Relaxed structures: CrOCl

Sheets with different numbers of (001) layers were taken from layered CrOCl, stacked as in the bulk. Indices refer to the conventional cell of the ordered crystal (Pmmn). Each sheet stands free in vacuum, and its atoms and in-plane lattice relaxed.

CrOCl (Pmmn), spin-polarized, relaxed in rev-vdW-DF2 (VASP):
{"group": "Pmmn", "origin": 2, "cell": {"a": 3.188, "b": 3.852, "c": 7.699}, "sites": [["Cl", "2b", 0.25, 0.75, 0.3295], ["Cr", "2a", 0.25, 0.25, 0.8897], ["O", "2b", 0.25, 0.75, 0.9464]]}

CrOCl (Pmmn), spin-polarized, relaxed in vdW-DF-C09 (SIESTA):
{"group": "Pmmn", "origin": 2, "cell": {"a": 3.17, "b": 3.83, "c": 7.603}, "sites": [["Cl", "2b", 0.25, 0.75, 0.332], ["Cr", "2a", 0.25, 0.25, 0.8888], ["O", "2b", 0.25, 0.75, 0.9457]]}

A sheet of CrOCl (Pmmn), 1 layer, spin-polarized, relaxed in rev-vdW-DF2 (VASP):
6
Lattice="3.1823 0 0 0 3.8509 0 0 0 18.0734" pbc="T T F"
Cl 0 1.925 6.493
Cr 1.591 1.925 8.185
O 1.591 0 8.626
O 0 1.925 9.447
Cr 0 0 9.888
Cl 1.591 0 11.581

A sheet of CrOCl (Pmmn), 1 layer, spin-polarized, relaxed in vdW-DF-C09 (SIESTA):
6
Lattice="3.1641 0 0 0 3.8284 0 0 0 18.0734" pbc="T T F"
Cl 0 1.914 6.506
Cr 1.582 1.914 8.19
O 1.582 0 8.625
O 0 1.914 9.448
Cr 0 0 9.883
Cl 1.582 0 11.567

A sheet of CrOCl (Pmmn), 2 layers, spin-polarized, relaxed in rev-vdW-DF2 (VASP):
12
Lattice="3.1837 0 0 0 3.8504 0 0 0 25.7725" pbc="T T F"
Cl 0 1.925 6.457
Cr 1.592 1.925 8.149
O 1.592 0 8.588
O 0 1.925 9.411
Cr 0 0 9.851
Cl 1.592 0 11.542
Cl 0 1.925 14.231
Cr 1.592 1.925 15.922
O 1.592 0 16.361
O 0 1.925 17.184
Cr 0 0 17.624
Cl 1.592 0 19.316

A sheet of CrOCl (Pmmn), 2 layers, spin-polarized, relaxed in vdW-DF-C09 (SIESTA):
12
Lattice="3.1672 0 0 0 3.8291 0 0 0 25.7725" pbc="T T F"
Cl 0 1.915 6.561
Cr 1.584 1.915 8.244
O 1.584 0 8.677
O 0 1.915 9.502
Cr 0 0 9.936
Cl 1.584 0 11.616
Cl 0 1.915 14.157
Cr 1.584 1.915 15.837
O 1.584 0 16.27
O 0 1.915 17.095
Cr 0 0 17.529
Cl 1.584 0 19.212
